Relaxed structures: TiPtGe

In TiPtGe, a fraction x of the Pt atoms was replaced by Ni. Every composition used one cell of 12 atoms with 4 of these sites, and the atoms and the lattice relaxed.

Ti2NiPtGe2 (P-4m2), relaxed in PBEsol (VASP):
{"group": "P-4m2", "cell": {"a": 4.05, "c": 5.838}, "sites": [["Ge", "2g", 0, 0.5, 0.736], ["Ni", "1c", 0.5, 0.5, 0.5], ["Pt", "1a", 0, 0, 0], ["Ti", "2g", 0, 0.5, 0.2652]]}
